Relaxed structures: CdHgC4N4S4

One point defect at a time was put into CdHgC4N4S4: N-on-C antisite; N vacancy; C interstitial. The perfect cell has 28 atoms. Its lattice was held, and the atoms relaxed.

CdHgC4N4S4 (P1), relaxed in r2SCAN:
28
Lattice="5.8127 5.8127 -2.12 -5.8127 5.8127 -2.12 0 0 8.4798" pbc="T T T"
N -1.755 6.407 -2.035
C 2.749 4.851 -1.548
C -2.749 6.774 -1.548
S 1.502 9.931 -1.287
S 4.119 4.309 -0.835
S -4.119 7.315 -0.834
C -0.962 3.064 -0.572
C 0.962 8.562 -0.572
N -0.594 4.057 -0.084
N 0.595 7.568 -0.084
Hg 0 0 -0.001
Cd 0 5.813 1.06
N 1.754 5.22 2.206
N -1.755 6.407 2.205
C 2.749 4.851 2.692
C -2.749 6.774 2.692
S -1.502 1.694 2.953
S 1.502 9.931 2.953
S 4.119 4.309 3.405
S -4.119 7.315 3.406
C -0.962 3.064 3.668
C 0.962 8.562 3.668
Hg 0 0 4.239
N -0.594 4.057 4.156
N 0.595 7.568 4.156
Cd 0 5.813 5.3
N 1.754 5.22 6.446
S -1.502 1.694 7.193

CdHgC4N4S4 (started in P1), relaxed in PBEsol (doubtful: it relaxed to a cell whose proportions differ from the given one's by over 8%):
{"group": "I-4", "cell": {"a": 11.52, "c": 4.511}, "sites": [["C", "8g", 0.0743, 0.2642, 0.8712], ["Cd", "2c", 0, 0.5, 0.25], ["Hg", "2a", 0, 0, 0], ["N", "8g", 0.0465, 0.3499, 0.9922], ["S", "8g", 0.1156, 0.147, 0.6927]]}

A neutral N vacancy in CdHgC4N4S4 (P1), 28-atom cell, spin-polarized, relaxed in r2SCAN:
27
Lattice="5.8127 5.8127 -2.12 -5.8127 5.8127 -2.12 0 0 8.4798" pbc="T T T"
Hg 5.765 5.834 -2.095
N -1.815 6.419 -2.014
C 2.739 4.877 -1.537
C -2.801 6.785 -1.51
S 1.476 9.77 -1.255
S 4.101 4.371 -0.78
S -4.165 7.319 -0.783
C -0.907 3.122 -0.558
C 0.858 8.457 -0.505
N -0.627 4.105 0.002
N 0.433 7.499 0.012
Cd -0.307 5.876 1.312
Hg -5.776 5.825 2.135
N 1.619 5.29 2.212
C -2.156 6.473 2.335
C 2.623 4.93 2.687
S -1.521 1.767 2.997
S 1.475 9.947 2.977
S -3.403 6.984 3.089
S 3.997 4.38 3.386
C -0.994 3.155 3.672
C 0.886 8.591 3.673
N -0.644 4.175 4.127
N 0.484 7.602 4.144
Cd -0.023 5.869 5.377
N 1.754 5.21 6.417
S -1.327 1.769 7.089

A neutral N vacancy in CdHgC4N4S4 (P1), 28-atom cell, spin-polarized, relaxed in PBEsol (doubtful: it relaxed to a cell whose proportions differ from the given one's by over 8%):
27
Lattice="5.76 5.76 -2.2557 -5.76 5.76 -2.2557 0 0 9.0228" pbc="T T T"
N -1.777 6.351 -2.254
C 2.69 4.975 -1.682
C -2.742 6.624 -1.646
S 1.275 9.636 -1.341
S 4.028 4.485 -0.861
S -4.067 7.035 -0.768
C -0.794 3.095 -0.56
C 0.717 8.354 -0.488
Hg -0.031 0.044 0.043
Hg 0.018 11.485 0.029
N -0.573 4.065 0.062
N 0.332 7.417 0.105
Cd -0.316 5.789 1.387
N 1.569 5.269 2.345
C -2.103 6.311 2.476
C 2.573 4.961 2.869
S 1.311 9.886 3.116
S -1.327 1.737 3.165
S -3.364 6.778 3.24
S 3.935 4.485 3.652
C -0.875 3.102 3.947
C 0.807 8.536 3.893
N 0.462 7.547 4.421
N -0.576 4.111 4.472
Cd -0.022 5.84 5.64
N 1.713 5.295 6.779
S -1.134 1.768 7.549

A neutral C interstitial in CdHgC4N4S4 (P1), 28-atom cell, relaxed in r2SCAN:
29
Lattice="5.8127 5.8127 -2.12 -5.8127 5.8127 -2.12 0 0 8.4798" pbc="T T T"
Hg -5.687 5.849 -2.109
N 1.849 5.549 -1.941
N -1.685 6.556 -1.923
C 2.825 5.077 -1.509
C -2.703 6.907 -1.472
S 4.163 4.404 -0.856
S -4.102 7.435 -0.806
C 1.095 9.808 -0.799
C -0.742 3.04 -0.736
N -0.371 4.046 -0.268
C 0.768 8.596 -0.164
Hg 0.013 11.576 -0.238
S -3.496 3.958 0.257
N 0.478 7.581 0.308
Cd 0.012 5.595 1.211
N -1.808 6.055 2.274
N 1.716 5.131 2.411
C -2.75 6.586 2.722
C 2.704 4.781 2.934
S 1.621 9.935 3.017
S -1.559 1.736 3.185
S -4.067 7.286 3.369
S 4.063 4.296 3.667
C 0.965 8.576 3.652
C -0.955 3.063 3.934
N 0.505 7.596 4.086
N -0.558 4.031 4.443
Cd 0.039 5.897 5.377
S -1.306 1.667 7.07

A neutral C interstitial in CdHgC4N4S4 (P1), 28-atom cell, relaxed in PBEsol (doubtful: it relaxed to a cell whose proportions differ from the given one's by over 8%):
29
Lattice="5.76 5.76 -2.2557 -5.76 5.76 -2.2557 0 0 9.0228" pbc="T T T"
Hg -5.674 5.808 -2.232
N 1.774 5.484 -2.146
N -1.707 6.46 -2.051
C 2.759 5.09 -1.646
C -2.72 6.777 -1.55
S 4.092 4.519 -0.884
C 1.085 9.669 -0.917
S -4.105 7.255 -0.813
C -0.653 3.046 -0.71
Hg 0.048 11.429 -0.296
N -0.332 4.035 -0.16
C 0.777 8.483 -0.228
S -3.456 3.84 0.262
N 0.494 7.49 0.311
Cd 0.058 5.565 1.3
N -1.77 5.958 2.324
N 1.736 5.122 2.5
C -2.728 6.426 2.822
C 2.734 4.855 3.067
S 1.461 9.836 3.251
S -1.453 1.735 3.402
S -4.056 7.044 3.542
S 4.104 4.48 3.858
C 0.849 8.498 3.977
C -0.907 3.047 4.226
N 0.421 7.52 4.465
N -0.558 4.022 4.774
Cd -0.027 5.856 5.758
S -1.142 1.699 7.52
